Relaxed structures: Mn2Ni9Sb

One point defect at a time was put into Mn2Ni9Sb: Sb-on-Mn antisite; Ni vacancy (site 3 of 4). The perfect cell has 48 atoms. Its lattice was held, and the atoms relaxed.

A neutral Sb-on-Mn antisite in Mn2Ni9Sb (P4/mmm), 48-atom cell, spin-polarized, relaxed in PBEsol:
{"group": "I4mm", "cell": {"a": 7.167, "c": 21.202}, "sites": [["Mn", "2a", 0, 0, 0.3307], ["Mn", "2a", 0, 0, 0.67], ["Mn", "2a", 0, 0, 0.8301], ["Mn", "4b", 0, 0.5, 0.17], ["Mn", "4b", 0, 0.5, 0.3312], ["Ni", "8c", 0.2448, 0.2448, 0.6688], ["Ni", "8c", 0.2494, 0.2494, 0.8317], ["Ni", "8c", 0.2498, 0.2498, 0.4995], ["Ni", "8d", 0, 0.2493, 0.7507], ["Ni", "8d", 0, 0.2494, 0.4112], ["Ni", "8d", 0, 0.2494, 0.9111], ["Ni", "8d", 0, 0.2496, 0.5881], ["Ni", "8d", 0, 0.255, 0.0865], ["Ni", "8d", 0, 0.2567, 0.2523], ["Sb", "2a", 0, 0, 0.171], ["Sb", "2a", 0, 0, 0.4998], ["Sb", "2a", 0, 0, 0.999], ["Sb", "4b", 0, 0.5, 0.4985]]}

A neutral Ni vacancy (site 3 of 4) in Mn2Ni9Sb (P4/mmm), 48-atom cell, spin-polarized, relaxed in PBEsol:
{"group": "I4mm", "cell": {"a": 7.167, "c": 21.202}, "sites": [["Mn", "8c", 0.246, 0.246, 0.42], ["Mn", "8c", 0.2497, 0.2497, 0.0795], ["Ni", "2a", 0, 0, 0.0809], ["Ni", "2a", 0, 0, 0.2509], ["Ni", "2a", 0, 0, 0.5808], ["Ni", "2a", 0, 0, 0.7504], ["Ni", "2a", 0, 0, 0.9186], ["Ni", "4b", 0, 0.5, 0.081], ["Ni", "4b", 0, 0.5, 0.2499], ["Ni", "4b", 0, 0.5, 0.4187], ["Ni", "8d", 0, 0.2474, 0.3392], ["Ni", "8d", 0, 0.2481, 0.4998], ["Ni", "8d", 0, 0.2497, 0.1612], ["Ni", "8d", 0, 0.25, 0.6612], ["Ni", "8d", 0, 0.2502, 0.9994], ["Ni", "8d", 0, 0.2506, 0.8393], ["Sb", "8c", 0.25, 0.25, 0.7504]]}
